Relaxed structures: MgCl2

In MgCl2, a fraction x of the Mg atoms was replaced by Ca. Every composition used one cell of 12 atoms with 4 of these sites, and the atoms and the lattice relaxed.

CaCl2 (P-3m1), relaxed in PBE+D3(BJ):
{"group": "P-3m1", "cell": {"a": 4.078, "c": 5.733}, "sites": [["Ca", "1a", 0, 0, 0], ["Cl", "2d", "1/3", "2/3", 0.7551]]}
